Relaxed structures: TiIr3

Superlattices of TiIr3 and ZrIr3 were built with (111) interfaces. Each has n planes of Ti and then n of Zr, and n was varied. Each stands free: its atoms and lattice relaxed, so the two kinds of layer share one in-plane lattice. The two pure crystals are given unstrained, in the same structure.

ZrTiIr6 (Fm-3m), 1 + 1 superlattice, relaxed in PBEsol (VASP):
{"group": "Fm-3m", "cell": {"a": 7.773}, "sites": [["Ir", "24d", 0, 0.25, 0.25], ["Ti", "4b", 0, 0, 0.5], ["Zr", "4a", 0, 0, 0]]}

ZrTiIr6 (R-3m), 2 + 2 superlattice, relaxed in PBEsol (VASP):
{"group": "R-3m", "cell": {"a": 5.498, "c": 26.908}, "sites": [["Ir", "18h", 0.0038, 0.5019, 0.1235], ["Ir", "18h", 0.0039, 0.5019, 0.3737], ["Ti", "6c", 0, 0, 0.3751], ["Zr", "6c", 0, 0, 0.1254]]}

ZrIr3 (Pm-3m), relaxed in r2SCAN (VASP):
{"group": "Pm-3m", "cell": {"a": 3.96}, "sites": [["Ir", "3c", 0, 0.5, 0.5], ["Zr", "1a", 0, 0, 0]]}
